Tetragonal Ni2SeTe from first principles

The starting structure is that of CuTe (Pmmn), with half of the Te replaced by Se and Cu replaced by Ni in one ordered arrangement.

How was it computed?
The geometry is from PBE+D3(BJ) (our DFT code, 420 eV cutoff) under symmetry constraints. Values from LDA (GPAW) follow a separate relaxation.

Computing times, on virtual CPUs of a shared Intel Xeon (Granite Rapids) server
Method | k-points | One run
PBE+D3(BJ) (our DFT code) | 10×10×7 | not given
LDA (GPAW) | 10×10×7 | 4.7 min on 2 CPUs
r2SCAN (GPAW) | 10×10×7 | 13 min on 2 CPUs
One run is the wall time to compute the 4-atom cell from scratch, at fixed geometry with those k-points, plus any analysis of its bands, orbitals and charges, which differs between methods.

The density of states is a broadened average over interpolated bands, and can be 20% or more from the value at the Fermi level itself. The properties listed below are for a state with no moment on Ni. The Fermi velocity is from interpolated bands, which at times puts it 10 to 20% too low.

Where are the atoms?
{"space_group": "P4mm (No. 99)", "abc_angstrom": [3.624, 3.624, 5.498], "angles": [90, 90, 90], "sites": [["Ni", "2c", 0, 0.5, 0.5117], ["Se", "1b", 0.5, 0.5, 0.7851], ["Te", "1a", 0, 0, 0.1915]]}

What does the calculation predict?
Property | PBE+D3(BJ) | LDA
Formation energy (eV/atom) | −0.206 | −0.241
Volume per atom (Å³) | 18.05 | 17.34
Bulk modulus (GPa) | 55 | n/a
Density of states at E_F (states/eV per atom) | 0.91 | 0.84
Shear modulus (GPa) | 31 | n/a
Highest phonon at Γ (cm⁻¹) | 257 | n/a
Mean Fermi velocity (10⁵ m/s) | 3.6 | 3.9

It has no band gap in PBE+D3(BJ), and the states at the Fermi level are mainly Ni d.

What is known of its stability?
At 0 K, PBE+D3(BJ) finds no imaginary vibration at the zone centre.